Trigonal K6OSeS from first principles

K6OSeS was built from K6OSe2 (P-3m1) by making a 1 + 1 superlattice of Se and S (0001) planes (on the ordered crystal's own axes).

Structure relaxed by r2SCAN in the program VASP. Also run on that structure: the hybrid HSE06 (VASP). Relaxed separately: PBEsol (VASP).

Computing times, on virtual CPUs of a shared Intel Xeon server
Method | k-points | One run
r2SCAN (VASP) | 4×4×4 | 3.4 min on 1 CPU
PBEsol (VASP) | 4×4×4 | 88 s on 1 CPU
mBJ (VASP) | 4×4×4 | 4.9 min on 1 CPU
mTASK (VASP) | 4×4×4 | 21 min on 1 CPU
CAM-B3LYP (VASP) | 3×2×2 | 5.2 min on 2 CPUs
HSE06 (VASP) | 3×3×3 | 13 min on 8 CPUs
HSE06+BSE (VASP) | 5×4×4 | 17 min on 16 CPUs
One run is the wall time to compute the 9-atom cell from scratch, at fixed geometry with those k-points, plus any analysis of its bands, orbitals and charges, which differs between methods. Semilocal runs correct the energies, forces and stresses of HSE06 (VASP) for a coarse k-mesh, and a single run's time leaves them out. The time of a method with +BSE in its name includes its semilocal bands and screening, but not the run whose gap it borrows.

A machine-learned potential finds that this structure, once disturbed, distorts and gains at least 15 meV per atom. The formation energy's elemental references include the S8 molecule. Optical values are for the mean permittivity over polarisations, from direct transitions, broadened by 0.1 eV or more, and lack excitons, local fields and phonons. They have a k-mesh of their own (6×6×6), which can leave them a few per cent off. For HSE06 they come from the transitions of r2SCAN, all moved by the difference between the direct gaps, which can jump by a few tenths of an eV where that gap changes its k-point or its bands. The onset of absorption is not the band gap. In tests on known crystals, it was typically 23% too low in PBEsol and 8% too low in r2SCAN, but 9% too high with the hybrid HSE06. In tests on transparent crystals, the index at 589 nm was typically 11% too high in PBEsol and 6% too high in r2SCAN, and 3 or 4% off with the hybrid HSE06. The HSE06 k-mesh is coarse, which can put its gap about 0.05 eV off.

data_K6OSeS
_symmetry_space_group_name_H-M 'P3m1'
_symmetry_Int_Tables_number 156
_cell_length_a 7.296
_cell_length_b 7.296
_cell_length_c 5.394
_cell_angle_alpha 90
_cell_angle_beta 90
_cell_angle_gamma 120
loop_
_atom_site_label
_atom_site_fract_x
_atom_site_fract_y
_atom_site_fract_z
O1 0 0 0.0074
K1 0.3584 0.1792 0.2306
K2 0.175 0.35 0.7668
S1 0.6667 0.3333 0.7404
Se1 0.3333 0.6667 0.2599

Property | r2SCAN | HSE06 | PBEsol
Band gap (eV) | 2.24 | 2.90 | 1.77
Formation energy (eV/atom) | −1.227 | n/a | −1.055
Volume per atom (Å³) | 27.63 | n/a | 27.14
Onset of strong absorption (10 per μm), in eV | 3.34 | 3.90 | 3.03
Reflectance at 589 nm (%) | 11.4 | 9.6 | 14.1
Refractive index at 589 nm | 2.02 | 1.90 | 2.19

In r2SCAN the gap is direct; the valence edge is mainly O p. mTASK in the program VASP disagrees on the band gap, giving 5.92 eV. CAM-B3LYP typically makes a semiconductor's gap 2.5 eV too wide. The hybrid CAM-B3LYP in the program VASP disagrees on the band gap, giving 5.67 eV. Excitons were added by the Bethe-Salpeter equation (HSE06+BSE, in VASP), on r2SCAN bands moved rigidly to the gap of HSE06. In tests, such excitons' binding energies lay 10 to 90% above those of published calculations. The ions are held still. In a polar crystal their screening weakens the real binding, at times severalfold if it is well under 1 eV. HSE06's gap is often 1 to 3 eV too narrow in a wide-gap crystal, and about 1 eV in a thin film, which puts the excitons too low by as much, and an index up to 15% too high. In HSE06+BSE, the lowest direct exciton's binding energy is 0.75 eV and the lowest bright exciton's energy is 2.15 eV. The binding energy counts from the smallest direct gap, and that exciton is bright.

At 0 K, PBEsol finds it unstable, with imaginary vibration at the zone centre (down to 47i cm⁻¹).